Crystal record: AlTaTe4 (P2/m)

The starting structure is that of VSe2 (P-3m1), with V replaced by equal parts of Al and Ta and Se replaced by Te in one ordered arrangement.

Method
The geometry is from PBE+D3(BJ) (VASP, 450 eV cutoff) under symmetry constraints.

Computing times, on virtual CPUs of a shared server
Method | k-points | One run
PBE+D3(BJ) (VASP) | 5×10×6 | not given
r2SCAN (GPAW) | 5×10×6 | 2.5 min on 6 CPUs
One run is the wall time to compute the 6-atom cell from scratch, at fixed geometry with those k-points, plus any analysis of its bands, orbitals and charges, which differs between methods.

The density of states is a broadened average over interpolated bands, and can be 20% or more from the value at the Fermi level itself. A review of the runs doubts the density of states, as the k-mesh, or the interpolation on it, may be too coarse.

Properties
Method | Formation energy (eV/atom) | Volume per atom (Å³) | Density of states at E_F (states/eV per atom) | Highest phonon at Γ (cm⁻¹)
PBE+D3(BJ) | −0.257 | 27.08 | 0.32 | 280

It has no band gap in PBE+D3(BJ), and the states at the Fermi level are mainly Te p and Ta d.

Stability
At 0 K, PBE+D3(BJ) finds no imaginary vibration at the zone centre.

Structure
The crystal is monoclinic (P2/m). Its primitive cell in POSCAR format:
AlTaTe4
1.0
6.8687 0 0.0297
0 3.7066 0
0.0349 0 6.3813
Al Te Ta
1 4 1
Direct
0.5 0.5 0
0.33 0 0.7452
0.1662 0.5 0.2723
0.8338 0.5 0.7277
0.67 0 0.2548
0 0 0